Relaxed structures: HgSiN2

One point defect at a time was put into HgSiN2: Hg vacancy; H interstitial. The perfect cell has 28 atoms. Its lattice was held, and the atoms relaxed.

A neutral Hg vacancy in HgSiN2 (R3m), 28-atom cell, relaxed in PBEsol (Quantum ESPRESSO):
{"group": "R3", "cell": {"a": 8.245, "c": 17.605}, "sites": [["Hg", "9b", 0.0655, 0.8123, 0.8757], ["Hg", "9b", 0.1492, 0.4051, 0.2091], ["N", "3a", 0, 0, 0.0712], ["N", "3a", 0, 0, 0.6117], ["N", "9b", 0.0348, 0.8335, 0.2822], ["N", "9b", 0.0463, 0.8084, 0.7426], ["N", "9b", 0.1414, 0.4259, 0.0783], ["N", "9b", 0.1453, 0.4168, 0.6128], ["Si", "3a", 0, 0, 0.7064], ["Si", "9b", 0.047, 0.8125, 0.376], ["Si", "9b", 0.1486, 0.4333, 0.7077]]}

A neutral H interstitial in HgSiN2 (R3m), 28-atom cell, relaxed in PBEsol (Quantum ESPRESSO) (doubtful: a reported test of magnetic order or of stability may not show what is said of it):
29
Lattice="4.6746 0.8996 5.8685 -3.1164 3.5985 5.8685 -1.5582 -4.4981 5.8685" pbc="T T T"
Hg -0.941 -0.805 3.341
N 1.591 -1.076 5.329
N -0.392 2.006 5.298
N -1.544 -0.795 5.452
Si -1.672 1.012 5.929
Si -0.015 -1.793 5.994
H 0.569 1.329 6.733
Si 2.396 -0.01 6.82
N 3.871 0.85 7.169
N 1.163 0.877 7.462
N -0.122 -1.818 7.65
N -1.756 1.161 7.591
Hg -3.302 0.069 8.721
Hg 1.717 2.59 8.795
Hg 1.568 -2.497 8.863
Hg -0.307 0.09 8.91
Hg -1.373 2.986 8.938
Hg -1.492 -2.605 9.064
N 1.879 -2.443 10.924
N 1.468 2.586 11.009
N -0.002 -0.138 11.147
N -3.129 0.049 11.286
Si -0.011 1.596 11.548
Si 3.086 -3.519 11.556
Si -1.657 -0.908 11.821
Si 1.609 -0.949 11.756
N -0.197 2.014 13.173
N 1.577 -0.867 13.414
N -1.465 -0.789 13.47
